Relaxed structures from a DFT study of In on Ti's site in TiO2 (I41/amd)

They can include metastable forms and reference structures, such as a clean host or a free molecule. Learned potentials proposed many of the starting structures, and made any amorphous part.

A periodic cell (InO48Ti23, charge -1), relaxed in r2SCAN:
72
Lattice="0 0 9.58 -7.5551 7.5551 0 -9.4438 -1.8888 4.79" pbc="T T T"
Ti -3.796 2.838 1.219
Ti -7.549 6.595 1.177
O -5.678 2.838 1.618
O -9.445 6.601 1.597
O -3.822 2.835 3.242
O -7.564 2.868 3.173
O -11.336 6.633 3.183
O -7.547 6.66 3.172
Ti -9.448 2.832 3.535
Ti -5.661 -0.943 3.596
Ti -5.674 2.827 3.609
Ti -9.438 6.612 3.579
O -9.44 0.943 3.813
O -9.439 4.765 3.943
O -5.709 0.938 4.013
O -1.929 0.954 4.011
O -13.217 4.72 4.001
O -5.692 4.727 4.003
O -9.439 -1.052 5.483
O -9.458 2.941 5.484
O -5.653 -0.949 5.581
O -13.242 2.839 5.581
O -5.66 2.835 5.588
O -9.448 6.622 5.567
In -9.445 0.944 5.987
Ti -5.651 0.939 6.011
Ti -1.892 0.945 5.989
Ti -13.22 4.722 5.987
Ti -9.448 4.739 5.964
Ti -5.671 4.72 5.987
O -3.767 0.948 6.408
O -15.104 4.707 6.396
O -11.338 4.749 6.395
O -7.555 4.741 6.387
O -11.44 0.949 6.493
O -7.449 0.939 6.492
O -5.619 0.939 8.03
O -1.877 0.905 7.962
O -13.219 4.714 7.974
O -9.447 4.663 7.96
O -5.66 4.685 7.972
O -9.442 0.939 8.164
Ti -11.344 0.943 8.439
Ti -7.557 0.94 8.44
Ti -3.775 0.947 8.398
Ti -15.11 4.718 8.381
Ti -11.328 4.724 8.38
Ti -7.56 4.714 8.367
O -7.548 6.565 8.732
O -7.501 -0.959 8.805
O -11.371 2.845 8.804
O -7.51 2.822 8.802
O -3.722 2.838 8.806
O -11.295 6.604 8.792
O -7.538 0.938 10.421
O -3.797 0.944 10.378
O -11.359 0.953 10.42
O -15.102 4.713 10.373
O -11.351 4.733 10.372
O -7.558 4.713 10.356
Ti -7.538 -0.958 10.779
Ti -11.349 2.849 10.776
Ti -7.553 2.837 10.777
Ti -11.328 6.615 10.778
O -9.436 -0.963 11.134
O -9.453 2.861 11.135
O -5.656 -0.949 11.184
O -13.232 2.848 11.182
O -11.346 2.873 12.75
O -7.539 -0.994 12.751
Ti -9.441 -0.957 13.113
Ti -13.225 2.829 13.175

A periodic cell (InO48Ti23, charge +1), relaxed in r2SCAN:
72
Lattice="0 0 9.58 -7.5551 7.5551 0 -9.4438 -1.8888 4.79" pbc="T T T"
Ti -3.816 2.85 1.201
Ti -7.687 6.433 1.244
O -5.714 2.957 1.603
O -9.453 6.872 1.575
O -11.349 6.63 3.14
O -7.601 2.844 3.169
O -3.837 2.86 3.209
O -7.61 6.515 3.229
Ti -5.67 -0.925 3.587
Ti -9.484 2.927 3.561
Ti -5.691 2.884 3.597
Ti -9.488 6.678 3.611
O -9.472 0.803 3.945
O -9.515 4.763 3.914
O -5.742 0.961 3.978
O -1.943 0.978 4.004
O -13.225 4.732 3.991
O -5.666 4.748 4.005
O -5.528 -0.934 5.536
O -9.387 2.96 5.489
O -13.119 2.831 5.574
O -5.757 2.861 5.586
O -9.514 6.641 5.552
Ti -5.712 0.944 5.952
In -9.483 0.982 6.001
Ti -2.006 0.986 5.964
Ti -13.09 4.727 5.952
Ti -5.667 4.738 5.957
Ti -9.412 4.77 5.971
O -15.109 4.243 6.291
O -7.508 0.769 6.447
O -3.829 1.01 6.368
O -11.307 4.691 6.382
O -7.559 4.844 6.416
O -15.462 5.681 6.418
O -11.447 0.754 6.463
O -1.934 0.916 7.922
O -13.254 4.823 7.901
O -5.683 0.992 7.973
O -9.457 4.785 7.954
O -5.702 4.796 8.008
O -9.472 0.998 8.136
Ti -15.153 4.793 8.34
Ti -11.376 0.987 8.427
Ti -7.567 0.974 8.412
Ti -3.837 0.984 8.368
Ti -7.57 4.731 8.38
Ti -11.351 4.762 8.395
O -7.552 -0.9 8.821
O -11.41 2.881 8.782
O -7.537 2.888 8.763
O -3.789 2.857 8.781
O -11.345 6.639 8.768
O -7.583 6.797 8.978
O -3.937 0.97 10.338
O -15.122 4.745 10.302
O -11.406 0.98 10.389
O -7.523 0.966 10.392
O -7.781 4.686 10.366
O -11.285 4.763 10.365
Ti -7.494 -0.961 10.744
Ti -11.358 6.67 10.744
Ti -7.58 2.786 10.804
Ti -11.352 2.869 10.778
O -5.662 -0.958 11.149
O -9.465 -0.922 11.064
O -9.486 2.785 11.16
O -13.258 2.879 11.186
O -7.549 -1.001 12.719
O -11.359 2.832 12.751
Ti -9.465 -0.922 12.894
Ti -13.253 2.846 13.169

A periodic cell (InO48Ti23, charge +3), relaxed in r2SCAN:
72
Lattice="0 0 9.58 -7.5551 7.5551 0 -9.4438 -1.8888 4.79" pbc="T T T"
Ti -3.877 2.85 1.194
Ti -7.67 6.438 1.243
O -5.733 2.811 1.64
O -9.432 6.803 1.553
O -11.312 6.643 3.118
O -7.621 2.787 3.171
O -7.51 6.605 3.165
O -3.87 2.829 3.273
Ti -5.631 -0.962 3.561
Ti -5.749 2.799 3.613
Ti -9.486 2.957 3.568
Ti -9.466 6.685 3.596
O -9.464 4.785 3.916
O -9.468 0.794 3.993
O -5.759 0.911 3.991
O -1.893 0.98 3.994
O -13.184 4.714 3.964
O -5.731 4.69 4.03
O -5.399 -0.973 5.521
O -9.255 2.993 5.49
O -9.512 6.648 5.539
O -5.892 2.774 5.62
O -13.397 2.864 5.591
O -8.083 -1.026 5.751
Ti -13.049 4.717 5.934
Ti -5.57 0.879 5.952
Ti -1.922 0.985 5.967
In -9.543 1.068 6.026
Ti -5.681 4.626 6.006
Ti -9.393 4.798 5.997
O -15.132 5.259 6.266
O -7.54 0.184 6.375
O -3.799 1.037 6.353
O -11.285 4.609 6.386
O -11.509 0.902 6.48
O -7.557 4.877 6.46
O -1.946 0.901 7.934
O -5.776 1.023 7.873
O -13.296 4.651 7.871
O -5.702 4.742 8.004
O -9.461 4.798 7.994
O -9.423 0.974 8.091
Ti -11.471 0.981 8.428
Ti -3.842 0.973 8.371
Ti -11.351 4.724 8.401
Ti -7.563 4.719 8.398
Ti -7.625 0.906 8.535
Ti -15.103 4.703 8.511
O -11.439 6.624 8.733
O -7.504 -0.974 8.84
O -3.795 2.847 8.806
O -11.379 2.854 8.8
O -7.582 2.875 8.803
O -7.579 6.772 8.976
O -3.886 0.959 10.319
O -7.593 0.925 10.409
O -11.352 0.968 10.402
O -15.073 4.685 10.391
O -7.526 4.712 10.447
O -11.338 4.751 10.358
Ti -11.348 6.649 10.721
Ti -7.479 -1.011 10.797
Ti -11.357 2.849 10.791
Ti -7.601 2.78 10.814
O -9.455 -0.952 11.101
O -5.645 -0.924 11.148
O -13.266 2.783 11.187
O -9.48 2.88 11.157
O -7.532 -1.037 12.706
O -11.356 2.813 12.777
Ti -9.46 -0.926 12.946
Ti -13.261 2.833 13.17

A periodic cell (InO48Ti23, charge +3, atomic moments summing to 1.7 μB), relaxed in r2SCAN:
72
Lattice="0 0 9.58 -7.5551 7.5551 0 -9.4438 -1.8888 4.79" pbc="T T T"
Ti -3.84 2.847 1.197
Ti -7.745 6.41 1.208
O -5.718 2.834 1.626
O -9.476 6.765 1.559
O -7.528 6.601 3.126
O -7.625 2.783 3.179
O -3.888 2.865 3.245
O -11.323 6.658 3.159
Ti -5.642 -0.938 3.584
Ti -5.756 2.82 3.603
Ti -9.491 2.907 3.582
Ti -9.462 6.671 3.609
O -9.434 4.767 3.915
O -9.455 0.771 3.989
O -5.748 0.936 4.006
O -1.834 0.995 3.983
O -13.16 4.726 3.974
O -5.753 4.71 4.014
O -9.436 2.958 5.501
O -9.479 6.647 5.53
O -5.58 -0.942 5.557
O -5.736 2.824 5.605
O -13.334 2.866 5.598
O -8.308 -1.421 5.749
Ti -13.033 4.732 5.926
Ti -5.676 0.919 5.976
In -9.482 0.985 6.046
Ti -1.974 0.984 5.973
Ti -5.654 4.656 6.007
Ti -9.392 4.774 5.961
O -15.15 5.041 6.166
O -3.802 0.969 6.378
O -11.287 4.735 6.382
O -7.557 4.819 6.421
O -11.455 0.848 6.509
O -7.502 0.853 6.516
O -1.898 0.898 7.923
O -13.318 4.678 7.864
O -5.614 1.009 8.01
O -5.7 4.708 8.003
O -9.467 4.754 7.969
O -9.468 0.974 8.267
Ti -3.744 0.969 8.396
Ti -11.34 4.739 8.394
Ti -7.585 4.723 8.362
Ti -11.538 0.984 8.461
Ti -7.401 0.956 8.453
Ti -15.131 4.698 8.512
O -7.579 -0.934 8.773
O -11.322 2.847 8.769
O -7.653 2.835 8.772
O -3.721 2.855 8.815
O -11.374 6.614 8.763
O -7.658 6.681 8.881
O -3.859 0.957 10.35
O -7.489 0.934 10.412
O -11.448 0.973 10.415
O -15.091 4.718 10.367
O -11.345 4.738 10.352
O -7.535 4.674 10.392
Ti -11.383 6.641 10.737
Ti -7.5 -0.948 10.759
Ti -7.598 2.76 10.813
Ti -11.346 2.857 10.801
O -9.445 -0.903 11.087
O -5.656 -0.937 11.158
O -9.479 2.829 11.158
O -13.255 2.864 11.194
O -7.529 -1.056 12.699
O -11.352 2.821 12.764
Ti -9.426 -0.951 12.922
Ti -13.257 2.837 13.182

A periodic cell (InO48Ti23, atomic moments summing to 0.8 μB), relaxed in r2SCAN:
72
Lattice="0 0 9.58 -7.5551 7.5551 0 -9.4438 -1.8888 4.79" pbc="T T T"
Ti -3.806 2.842 1.227
Ti -7.547 6.586 1.194
O -5.694 2.85 1.64
O -9.443 6.628 1.599
O -7.59 2.754 3.205
O -3.82 2.845 3.243
O -11.331 6.64 3.185
O -7.549 6.678 3.171
Ti -9.454 3.001 3.513
Ti -5.647 -0.941 3.602
Ti -5.661 2.814 3.624
Ti -9.438 6.682 3.575
O -9.443 0.946 3.709
O -9.424 4.811 3.933
O -5.676 0.933 4.024
O -1.93 0.979 4.021
O -13.217 4.72 3.994
O -5.73 4.715 4.001
O -9.416 -1.051 5.451
O -9.463 2.942 5.451
O -5.646 -0.953 5.586
O -13.247 2.841 5.586
O -5.638 2.83 5.599
O -9.455 6.631 5.572
In -9.444 0.945 5.966
Ti -5.639 0.931 6.018
Ti -1.887 0.964 5.99
Ti -13.22 4.72 5.992
Ti -9.449 4.749 5.982
Ti -5.667 4.714 5.989
O -3.749 0.939 6.427
O -15.105 4.704 6.4
O -11.336 4.746 6.397
O -7.555 4.725 6.389
O -11.438 0.948 6.477
O -7.45 0.942 6.476
O -5.621 0.927 8.031
O -1.849 1.014 7.995
O -9.445 4.645 7.957
O -13.218 4.717 7.979
O -5.663 4.678 7.975
O -9.443 0.942 8.142
Ti -7.557 0.919 8.425
Ti -11.333 0.973 8.426
Ti -3.782 0.965 8.409
Ti -15.107 4.704 8.384
Ti -11.331 4.742 8.383
Ti -7.558 4.656 8.364
O -7.563 6.522 8.724
O -7.504 -0.966 8.807
O -7.506 2.8 8.811
O -3.752 2.842 8.815
O -11.372 2.855 8.807
O -11.256 6.618 8.789
O -7.563 0.929 10.415
O -3.82 0.949 10.387
O -11.33 0.963 10.416
O -15.088 4.705 10.375
O -11.359 4.741 10.373
O -7.553 4.705 10.362
Ti -7.532 -0.961 10.767
Ti -7.556 2.817 10.779
Ti -11.353 2.851 10.768
Ti -11.33 6.621 10.777
O -9.432 -1.026 11.13
O -9.455 2.923 11.132
O -5.662 -0.956 11.193
O -13.225 2.853 11.195
O -7.552 -0.924 12.773
O -11.332 2.809 12.773
Ti -9.431 -1.108 13.092
Ti -13.236 2.828 13.183

A periodic cell (InO48Ti23, charge +2, atomic moments summing to 0.9 μB), relaxed in r2SCAN:
72
Lattice="0 0 9.58 -7.5551 7.5551 0 -9.4438 -1.8888 4.79" pbc="T T T"
Ti -3.826 2.847 1.216
Ti -7.752 6.428 1.22
O -5.708 2.825 1.63
O -9.483 6.781 1.568
O -7.534 6.636 3.14
O -7.599 2.787 3.19
O -3.834 2.879 3.234
O -11.336 6.61 3.156
Ti -5.662 -0.936 3.588
Ti -5.68 2.819 3.599
Ti -9.464 2.916 3.576
Ti -9.483 6.676 3.62
O -9.418 4.768 3.92
O -9.453 0.771 3.959
O -5.726 0.936 4.001
O -1.962 0.969 4.006
O -13.166 4.727 3.981
O -5.742 4.714 4.013
O -9.444 2.956 5.494
O -9.468 6.634 5.549
O -5.581 -0.941 5.56
O -5.709 2.829 5.601
O -13.32 2.865 5.601
O -8.302 -1.43 5.753
Ti -13.029 4.736 5.931
Ti -5.689 0.927 5.992
In -9.483 0.971 6.01
Ti -1.997 0.982 5.974
Ti -5.648 4.659 6.009
Ti -9.383 4.761 5.973
O -15.144 5.033 6.183
O -3.814 0.98 6.386
O -11.282 4.734 6.389
O -7.55 4.785 6.432
O -11.456 0.823 6.467
O -7.499 0.871 6.471
O -1.925 0.902 7.934
O -13.317 4.673 7.86
O -5.67 0.996 8.002
O -9.459 4.74 7.981
O -5.687 4.756 8.001
O -9.467 0.94 8.139
Ti -11.366 0.979 8.434
Ti -7.566 0.957 8.425
Ti -3.816 0.971 8.391
Ti -11.342 4.729 8.403
Ti -7.563 4.708 8.381
Ti -15.131 4.704 8.517
O -7.51 -0.949 8.791
O -11.386 2.865 8.794
O -7.569 2.865 8.805
O -3.748 2.857 8.81
O -11.393 6.612 8.765
O -7.67 6.693 8.897
O -3.878 0.956 10.349
O -7.562 0.937 10.404
O -11.372 0.971 10.407
O -15.102 4.711 10.376
O -11.336 4.747 10.365
O -7.528 4.693 10.42
Ti -11.391 6.647 10.738
Ti -7.505 -0.94 10.75
Ti -7.578 2.765 10.822
Ti -11.342 2.855 10.795
O -9.458 -0.934 11.077
O -5.667 -0.923 11.161
O -13.244 2.849 11.197
O -9.467 2.862 11.158
O -7.541 -1.056 12.701
O -11.343 2.825 12.769
Ti -9.456 -0.955 12.91
Ti -13.237 2.831 13.186

A periodic cell (InO48Ti23, charge +2, atomic moments summing to 0.9 μB), relaxed in r2SCAN:
72
Lattice="0 0 9.58 -7.5551 7.5551 0 -9.4438 -1.8888 4.79" pbc="T T T"
Ti -4.109 2.866 0.876
Ti -7.566 6.6 1.196
O -9.458 6.57 1.621
O -5.747 2.839 1.692
O -3.273 2.74 2.872
O -11.321 6.648 3.187
O -7.555 6.605 3.191
O -7.673 2.836 3.259
Ti -5.643 -0.878 3.58
Ti -9.608 2.821 3.588
Ti -5.951 2.857 3.642
Ti -9.441 6.573 3.593
O -9.513 0.944 3.851
O -5.539 1.017 3.976
O -9.466 4.73 3.994
O -5.609 4.699 3.955
O -13.243 4.777 3.98
O -1.859 0.958 4.056
O -9.597 -1.029 5.53
O -13.325 2.856 5.532
O -9.708 2.884 5.545
O -5.65 -0.903 5.556
O -5.688 2.855 5.574
O -9.462 6.585 5.594
Ti -1.853 0.832 6.039
In -9.359 0.928 6.014
Ti -5.595 0.972 5.986
Ti -9.492 4.693 5.99
Ti -5.731 4.739 5.967
Ti -13.248 4.785 5.981
O -3.729 0.969 6.396
O -7.608 4.677 6.371
O -15.124 4.789 6.39
O -11.382 4.78 6.414
O -7.383 0.985 6.495
O -11.8 1.114 6.681
O -5.718 4.755 7.938
O -5.563 0.897 8.021
O -1.855 0.878 7.986
O -9.478 4.643 7.984
O -13.237 4.703 7.967
O -9.338 0.95 8.131
Ti -7.372 0.932 8.441
Ti -3.694 0.874 8.359
Ti -15.121 4.736 8.377
Ti -11.373 4.718 8.38
Ti -7.607 4.738 8.373
O -3.883 2.856 8.649
O -7.487 -0.948 8.811
Ti -11.007 0.934 8.784
O -7.481 2.829 8.828
O -11.297 6.592 8.794
O -7.533 6.582 8.764
O -11.392 2.812 8.853
O -3.739 0.993 10.342
O -7.567 0.949 10.419
O -15.139 4.712 10.355
O -7.572 4.718 10.365
O -11.391 4.76 10.386
O -11.205 0.95 10.58
Ti -7.681 2.848 10.738
Ti -7.531 -0.951 10.783
Ti -11.422 2.941 10.809
Ti -11.316 6.643 10.79
O -9.409 -1.009 11.175
O -5.649 -0.905 11.181
O -13.277 2.858 11.155
O -9.498 2.912 11.18
O -7.526 -0.893 12.782
O -11.429 2.896 12.767
Ti -9.402 -0.958 13.144
Ti -13.32 2.959 13.121

A periodic cell (InO96Ti47, charge -1), relaxed in r2SCAN:
144
Lattice="0 -7.5551 9.58 0 7.5551 9.58 -11.3326 -7.5551 0" pbc="T T T"
O -3.782 -2.831 0.793
Ti -7.537 -4.725 1.223
O -5.645 -4.722 1.623
O -1.893 -0.962 1.606
O -7.51 -4.723 3.236
O -3.759 -4.722 3.191
O -3.78 -0.935 3.187
O 0.001 -0.923 3.18
Ti -9.446 -8.492 3.59
Ti -9.438 -4.719 3.646
Ti -5.656 -4.722 3.61
Ti -5.667 -0.944 3.596
Ti -1.886 -0.942 3.59
O -9.41 -6.615 4.016
O -5.644 -6.615 4.009
O -5.643 -2.828 4.009
O -1.888 -2.831 3.992
O -1.92 0.938 4.016
O -9.437 -8.501 5.582
O -9.408 -4.72 5.626
O -5.666 -4.722 5.596
O -1.889 -4.723 5.579
O -5.668 -0.944 5.588
O -1.897 -0.95 5.582
O -1.928 2.831 5.626
Ti -9.438 -10.383 5.98
Ti -9.436 -6.615 5.995
Ti -5.665 -6.612 5.992
Ti -9.436 -2.825 5.995
Ti -5.664 -2.831 5.991
Ti -1.896 -2.834 5.98
Ti -5.67 0.943 5.991
Ti -1.897 0.936 5.996
O 0 -2.814 6.349
O -7.548 -6.624 6.4
O -3.783 -6.605 6.394
O -7.548 -2.819 6.4
O -3.782 -2.836 6.394
O -3.787 0.93 6.4
O -0.001 0.951 6.378
O -0.001 4.714 6.377
O -9.438 -10.358 7.959
O -9.435 -6.603 7.975
O -5.661 -6.607 7.982
O -1.896 -6.639 7.959
O -9.435 -2.841 7.975
O -5.661 -2.837 7.981
O -1.897 -2.803 7.958
O -5.673 0.948 7.981
O -1.899 0.951 7.974
O -1.899 4.714 7.975
Ti 0 -2.829 8.33
Ti -7.56 -10.394 8.389
Ti -7.551 -6.614 8.387
Ti -3.775 -6.605 8.389
Ti -7.55 -2.836 8.386
Ti -3.774 -2.833 8.388
Ti -7.56 0.945 8.388
Ti -3.784 0.947 8.386
Ti -0.001 0.947 8.363
Ti -0.001 4.717 8.363
O 0 -4.722 8.605
O 0 -0.908 8.739
O 0 6.574 8.738
O -7.552 -8.5 8.792
O -3.78 -8.499 8.792
O -7.55 -4.724 8.791
O -3.758 -4.72 8.798
O -7.552 -0.948 8.792
O -3.781 -0.941 8.792
O -3.783 2.835 8.791
O 0 2.833 8.774
O 0 -6.718 10.278
O -0.004 -2.726 10.278
O -7.536 -10.388 10.372
O -7.553 -6.613 10.373
O -3.8 -6.611 10.372
O -7.553 -2.836 10.372
O -3.798 -2.828 10.372
O -7.537 0.94 10.372
O -3.783 0.947 10.372
O -0.002 0.959 10.352
O -0.001 4.708 10.352
Ti -7.556 -8.505 10.78
Ti -3.778 -8.495 10.78
Ti -7.562 -4.725 10.781
Ti -3.798 -4.72 10.802
In -0.001 -4.722 10.781
Ti -11.331 -0.961 10.755
Ti -7.554 -0.945 10.779
Ti -3.779 -0.943 10.779
Ti -0.002 -0.929 10.754
Ti -3.772 2.836 10.781
Ti -0.001 2.833 10.765
O -9.441 -8.482 11.186
O -5.667 -8.5 11.191
O -9.449 -4.722 11.182
O -5.689 -4.721 11.204
O -9.44 -0.963 11.186
O -5.667 -0.944 11.191
O -1.895 -0.925 11.186
O -1.885 2.833 11.182
O -9.335 -12.277 11.278
O -2 -4.724 11.279
O -7.554 -8.508 12.767
O -7.575 -4.721 12.771
O -3.823 -4.721 12.817
O -3.78 -0.953 12.767
O -0.001 -0.966 12.76
O -7.553 -0.937 12.767
O -0.001 2.833 12.762
O 0 -4.721 12.956
Ti -9.447 -8.502 13.17
Ti -9.451 -4.72 13.173
Ti -5.68 -4.721 13.19
Ti -1.901 -4.725 13.226
Ti -1.887 -0.952 13.17
Ti -5.667 -0.944 13.177
Ti -1.883 2.831 13.173
O -9.411 -10.382 13.596
O -9.444 -6.613 13.572
O -5.689 -6.615 13.589
O -9.444 -2.827 13.573
O -5.689 -2.828 13.589
O -1.921 -2.828 13.596
O -1.889 0.939 13.573
O -9.438 -8.494 15.162
O -9.446 -4.72 15.159
O -5.669 -4.721 15.177
O -5.668 -0.944 15.169
O -1.898 -0.943 15.163
Ti -9.438 -6.61 15.56
Ti -5.669 -2.831 15.572
Ti -1.897 -2.829 15.575
Ti -1.896 0.94 15.559
O -0.002 0.925 15.928
O -7.552 -6.606 15.974
O -7.551 -2.838 15.974
O -3.786 -2.819 15.98
O -9.437 -6.64 17.538
O -5.673 -2.837 17.562
Ti -0.003 0.937 17.91
Ti -3.783 -2.83 17.967
O -7.575 -4.724 18.378

A periodic cell (InO96Ti47, charge +1), relaxed in r2SCAN:
144
Lattice="0 -7.5551 9.58 0 7.5551 9.58 -11.3326 -7.5551 0" pbc="T T T"
O -3.703 -2.827 0.801
Ti -7.529 -4.742 1.205
O -5.642 -4.684 1.615
O -1.895 -0.752 1.613
O -9.804 -7.529 1.651
O -7.523 -4.689 3.219
O -3.768 -4.721 3.188
O -0.039 -1.074 3.248
O -3.782 -0.959 3.178
Ti -9.467 -8.43 3.576
Ti -5.66 -4.704 3.599
Ti -5.674 -0.947 3.603
Ti -9.415 -4.705 3.66
Ti -1.923 -0.937 3.658
O -5.657 -6.604 3.993
O -5.643 -2.824 4.017
O -1.937 -2.842 3.996
O -1.918 0.936 4.049
O -9.42 -6.575 4.079
O -9.46 -8.489 5.541
O -9.433 -4.693 5.65
O -5.688 -4.714 5.59
O -1.896 -4.734 5.572
O -1.901 -0.954 5.612
O -5.661 -0.941 5.585
O -1.897 2.844 5.631
Ti -9.436 -10.376 5.953
Ti -9.439 -6.598 6.013
Ti -5.703 -6.597 5.971
Ti -1.897 -2.859 5.978
Ti -9.436 -2.803 6.003
Ti -5.662 -2.828 5.998
Ti -1.898 0.948 6.015
Ti -5.632 0.952 5.967
O -7.566 -6.626 6.402
O -3.815 -6.605 6.362
O -7.557 -2.816 6.413
O -3.78 -2.844 6.4
O 0.001 -2.838 6.351
O -3.77 0.942 6.403
O -0.003 0.955 6.397
O -0.004 4.775 6.42
O -1.916 -6.672 7.909
O -9.455 -10.401 7.957
O -9.443 -6.623 7.998
O -5.676 -6.607 7.965
O -1.877 -2.882 7.962
O -5.659 -2.845 7.989
O -9.464 -2.748 8.012
O -5.66 0.941 7.962
O -1.894 0.968 7.998
O -1.889 4.783 7.983
Ti -11.33 -10.322 8.331
Ti -7.568 -10.405 8.384
Ti -7.553 -6.621 8.397
Ti -3.798 -6.619 8.373
Ti -3.769 -2.857 8.386
Ti -7.548 -2.844 8.386
Ti -7.539 0.943 8.369
Ti -3.787 0.942 8.401
Ti 0 0.965 8.35
Ti -0.008 4.718 8.374
O -11.326 -12.447 8.731
O -0.013 -0.923 8.711
O -7.562 -8.513 8.79
O -3.807 -8.506 8.787
O -11.311 -4.687 8.762
O -7.592 -4.729 8.777
O -3.751 -4.74 8.787
O -3.751 -0.959 8.786
O -7.552 -0.948 8.779
O -3.776 2.835 8.795
O -0.017 6.788 8.994
O -11.327 -10.297 10.268
O -11.31 -6.613 10.338
O -3.871 -6.627 10.346
O -7.396 0.935 10.335
O -7.575 -10.404 10.368
O -7.541 -6.619 10.373
O -3.719 -2.858 10.371
O -7.461 -2.849 10.359
O -3.808 0.931 10.372
O -0.182 4.661 10.373
Ti -7.403 -0.952 10.741
In -11.318 -12.276 10.793
Ti -11.308 -8.501 10.765
Ti -7.554 -8.52 10.768
Ti -3.818 -8.494 10.772
Ti -11.331 -4.791 10.794
Ti -7.539 -4.731 10.773
Ti -3.778 -4.747 10.79
Ti -3.719 -0.964 10.764
Ti -3.773 2.829 10.78
Ti -0.126 6.411 10.847
O -9.433 -1.398 11.088
O -9.437 -8.49 11.175
O -5.672 -8.538 11.182
O -9.447 -4.659 11.158
O -5.665 -4.734 11.191
O -5.623 -1.017 11.17
O -1.872 -0.928 11.175
O -1.889 2.754 11.187
O -9.341 -12.426 11.264
O -1.961 -4.946 11.26
O -11.327 -8.511 12.747
O -7.574 -0.845 12.691
O -7.55 -8.511 12.76
O -11.327 -4.709 12.755
O -7.557 -4.736 12.75
O -3.792 -4.673 12.796
O -3.78 -0.954 12.758
O -11.325 -12.283 12.923
Ti -9.438 -8.491 13.166
Ti -9.429 -4.676 13.156
Ti -5.661 -4.71 13.17
Ti -1.893 -4.729 13.233
Ti -1.887 -0.957 13.167
Ti -5.668 -0.936 13.186
Ti -1.897 2.832 13.162
O -9.422 -6.6 13.537
O -9.43 -10.372 13.601
O -5.652 -6.609 13.571
O -9.383 -2.814 13.564
O -5.725 -2.818 13.577
O -1.895 -2.833 13.586
O -1.903 0.935 13.55
O -9.423 -8.481 15.145
O -9.438 -4.708 15.138
O -5.679 -0.94 15.149
O -1.908 -0.946 15.144
O -5.647 -4.711 15.156
Ti -9.352 -6.595 15.496
Ti -1.98 0.937 15.513
Ti -5.68 -2.831 15.568
Ti -1.91 -2.821 15.578
O 0 0.937 15.84
O -7.518 -6.582 15.933
O -7.559 -2.823 15.974
O -3.786 -2.819 15.982
O -9.414 -6.67 17.479
O -5.677 -2.853 17.563
Ti -11.326 -6.617 17.67
Ti -3.792 -2.833 17.971
O -7.601 -4.735 18.363
